Relaxed structures: Li4CdN2

Biaxial strain was applied to Li4CdN2 in the (0001) plane. Positive strain is tensile. Indices refer to the conventional cell of the ordered crystal (R-3m). The atoms and the rest of the lattice relaxed, so that the only stress is the imposed one.

Li4CdN2 (C2/m), relaxed in r2SCAN+D4 (VASP):
{"group": "C2/m", "cell": {"a": 6.217, "b": 3.59, "c": 7.148, "beta": 106.84}, "sites": [["Cd", "2a", 0, 0, 0], ["Li", "4i", 0.0744, 0.5, 0.7236], ["Li", "4i", 0.1998, 0, 0.5995], ["N", "4i", 0.1014, 0, 0.3038]]}

Li4CdN2 (C2/m), relaxed in LDA (SIESTA):
{"group": "C2/m", "cell": {"a": 6.173, "b": 3.563, "c": 7.05, "beta": 106.98}, "sites": [["Cd", "2a", 0, 0, 0], ["Li", "4i", 0.0751, 0.5, 0.7252], ["Li", "4i", 0.2003, 0, 0.6008], ["N", "4i", 0.1013, 0, 0.3039]]}

Li4CdN2 (C2/m), -2.4% biaxial strain in the (0001) plane, relaxed in r2SCAN (VASP):
{"group": "C2/m", "cell": {"a": 6.078, "b": 3.508, "c": 7.184, "beta": 106.35}, "sites": [["Cd", "2a", 0, 0, 0], ["Li", "4i", 0.0756, 0.5, 0.727], ["Li", "4i", 0.1993, 0, 0.5993], ["N", "4i", 0.1011, 0, 0.3029]]}

Li4CdN2 (C2/m), -2.4% biaxial strain in the (0001) plane, relaxed in PBEsol (VASP):
{"group": "C2/m", "cell": {"a": 6.083, "b": 3.511, "c": 7.146, "beta": 106.49}, "sites": [["Cd", "2a", 0, 0, 0], ["Li", "4i", 0.0758, 0.5, 0.7272], ["Li", "4i", 0.1996, 0, 0.5986], ["N", "4i", 0.1008, 0, 0.3025]]}

Li4CdN2 (C2/m), -2.4% biaxial strain in the (0001) plane, relaxed in r2SCAN+D4 (VASP):
{"group": "C2/m", "cell": {"a": 6.071, "b": 3.505, "c": 7.171, "beta": 106.38}, "sites": [["Cd", "2a", 0, 0, 0], ["Li", "4i", 0.075, 0.5, 0.7252], ["Li", "4i", 0.1995, 0, 0.5989], ["N", "4i", 0.1011, 0, 0.303]]}

Li4CdN2 (C2/m), -2.4% biaxial strain in the (0001) plane, relaxed in LDA (SIESTA):
{"group": "C2/m", "cell": {"a": 6.023, "b": 3.477, "c": 7.084, "beta": 106.46}, "sites": [["Cd", "2a", 0, 0, 0], ["Li", "4i", 0.0759, 0.5, 0.7279], ["Li", "4i", 0.1998, 0, 0.5995], ["N", "4i", 0.1009, 0, 0.3026]]}

Li4CdN2 (C2/m), -1.2% biaxial strain in the (0001) plane, relaxed in r2SCAN (VASP):
{"group": "C2/m", "cell": {"a": 6.152, "b": 3.551, "c": 7.169, "beta": 106.57}, "sites": [["Cd", "2a", 0, 0, 0], ["Li", "4i", 0.074, 0.5, 0.725], ["Li", "4i", 0.1992, 0, 0.598], ["N", "4i", 0.1019, 0, 0.3035]]}

Li4CdN2 (C2/m), -1.2% biaxial strain in the (0001) plane, relaxed in PBEsol (VASP):
{"group": "C2/m", "cell": {"a": 6.157, "b": 3.554, "c": 7.132, "beta": 106.74}, "sites": [["Cd", "2a", 0, 0, 0], ["Li", "4i", 0.0755, 0.5, 0.7262], ["Li", "4i", 0.1997, 0, 0.599], ["N", "4i", 0.101, 0, 0.303]]}

Li4CdN2 (C2/m), -1.2% biaxial strain in the (0001) plane, relaxed in r2SCAN+D4 (VASP):
{"group": "C2/m", "cell": {"a": 6.146, "b": 3.548, "c": 7.159, "beta": 106.6}, "sites": [["Cd", "2a", 0, 0, 0], ["Li", "4i", 0.0746, 0.5, 0.7246], ["Li", "4i", 0.1996, 0, 0.5992], ["N", "4i", 0.1013, 0, 0.3034]]}

Li4CdN2 (C2/m), -1.2% biaxial strain in the (0001) plane, relaxed in LDA (SIESTA):
{"group": "C2/m", "cell": {"a": 6.097, "b": 3.52, "c": 7.066, "beta": 106.74}, "sites": [["Cd", "2a", 0, 0, 0], ["Li", "4i", 0.0756, 0.5, 0.7259], ["Li", "4i", 0.2003, 0, 0.6002], ["N", "4i", 0.1009, 0, 0.3034]]}

Li4CdN2 (C2/m), +1.2% biaxial strain in the (0001) plane, relaxed in r2SCAN (VASP):
{"group": "C2/m", "cell": {"a": 6.302, "b": 3.638, "c": 7.145, "beta": 107.1}, "sites": [["Cd", "2a", 0, 0, 0], ["Li", "4i", 0.0745, 0.5, 0.7231], ["Li", "4i", 0.1996, 0, 0.599], ["N", "4i", 0.1014, 0, 0.3044]]}

Li4CdN2 (C2/m), +1.2% biaxial strain in the (0001) plane, relaxed in PBEsol (VASP):
{"group": "C2/m", "cell": {"a": 6.307, "b": 3.64, "c": 7.107, "beta": 107.22}, "sites": [["Cd", "2a", 0, 0, 0], ["Li", "4i", 0.0749, 0.5, 0.7245], ["Li", "4i", 0.1999, 0, 0.5997], ["N", "4i", 0.1013, 0, 0.304]]}

Li4CdN2 (C2/m), +1.2% biaxial strain in the (0001) plane, relaxed in r2SCAN+D4 (VASP):
{"group": "C2/m", "cell": {"a": 6.295, "b": 3.634, "c": 7.137, "beta": 107.09}, "sites": [["Cd", "2a", 0, 0, 0], ["Li", "4i", 0.0742, 0.5, 0.7228], ["Li", "4i", 0.1998, 0, 0.5997], ["N", "4i", 0.1015, 0, 0.3043]]}

Li4CdN2 (C2/m), +1.2% biaxial strain in the (0001) plane, relaxed in LDA (SIESTA):
{"group": "R-3m", "cell": {"a": 3.606, "c": 20.165}, "sites": [["Cd", "3a", 0, 0, 0], ["Li", "6c", 0, 0, 0.2005], ["Li", "6c", 0, 0, 0.4253], ["N", "6c", 0, 0, 0.1015]]}

Li4CdN2 (C2/m), +2.4% biaxial strain in the (0001) plane, relaxed in r2SCAN (VASP):
{"group": "C2/m", "cell": {"a": 6.376, "b": 3.681, "c": 7.125, "beta": 107.32}, "sites": [["Cd", "2a", 0, 0, 0], ["Li", "4i", 0.074, 0.5, 0.7214], ["Li", "4i", 0.2007, 0, 0.6003], ["N", "4i", 0.1016, 0, 0.3051]]}

Li4CdN2 (C2/m), +2.4% biaxial strain in the (0001) plane, relaxed in PBEsol (VASP):
{"group": "C2/m", "cell": {"a": 6.382, "b": 3.684, "c": 7.096, "beta": 107.46}, "sites": [["Cd", "2a", 0, 0, 0], ["Li", "4i", 0.0747, 0.5, 0.7239], ["Li", "4i", 0.2, 0, 0.5999], ["N", "4i", 0.1014, 0, 0.3044]]}

Li4CdN2 (C2/m), +2.4% biaxial strain in the (0001) plane, relaxed in r2SCAN+D4 (VASP):
{"group": "R-3m", "cell": {"a": 3.677, "c": 20.413}, "sites": [["Cd", "3a", 0, 0, 0], ["Li", "6c", 0, 0, 0.2], ["Li", "6c", 0, 0, 0.4259], ["N", "6c", 0, 0, 0.1016]]}

Li4CdN2 (C2/m), +2.4% biaxial strain in the (0001) plane, relaxed in LDA (SIESTA):
{"group": "C2/m", "cell": {"a": 6.319, "b": 3.648, "c": 7.026, "beta": 107.45}, "sites": [["Cd", "2a", 0, 0, 0], ["Li", "4i", 0.0747, 0.5, 0.7236], ["Li", "4i", 0.2008, 0, 0.6019], ["N", "4i", 0.1014, 0, 0.3049]]}

Li4CdN2 (C2/m), +2.4% biaxial strain in the (0001) plane, other dimensions held, relaxed in r2SCAN (VASP):
{"group": "C2/m", "cell": {"a": 6.376, "b": 3.681, "c": 7.174, "beta": 107.26}, "sites": [["Cd", "2a", 0, 0, 0], ["Li", "4i", 0.0744, 0.5, 0.7227], ["Li", "4i", 0.2007, 0, 0.5999], ["N", "4i", 0.1012, 0, 0.3042]]}

Li4CdN2 (C2/m), +2.4% biaxial strain in the (0001) plane, other dimensions held, relaxed in PBEsol (VASP):
{"group": "C2/m", "cell": {"a": 6.382, "b": 3.684, "c": 7.134, "beta": 107.37}, "sites": [["Cd", "2a", 0, 0, 0], ["Li", "4i", 0.075, 0.5, 0.7248], ["Li", "4i", 0.1998, 0, 0.5994], ["N", "4i", 0.1012, 0, 0.3036]]}

Li4CdN2 (C2/m), +2.4% biaxial strain in the (0001) plane, other dimensions held, relaxed in r2SCAN+D4 (VASP):
{"group": "C2/m", "cell": {"a": 6.369, "b": 3.677, "c": 7.162, "beta": 107.24}, "sites": [["Cd", "2a", 0, 0, 0], ["Li", "4i", 0.0745, 0.5, 0.7231], ["Li", "4i", 0.1999, 0, 0.5994], ["N", "4i", 0.1013, 0, 0.3039]]}

Li4CdN2 (C2/m), +2.4% biaxial strain in the (0001) plane, other dimensions held, relaxed in LDA (SIESTA):
{"group": "C2/m", "cell": {"a": 6.319, "b": 3.648, "c": 7.068, "beta": 107.34}, "sites": [["Cd", "2a", 0, 0, 0], ["Li", "4i", 0.0752, 0.5, 0.7248], ["Li", "4i", 0.2005, 0, 0.6011], ["N", "4i", 0.1011, 0, 0.3039]]}
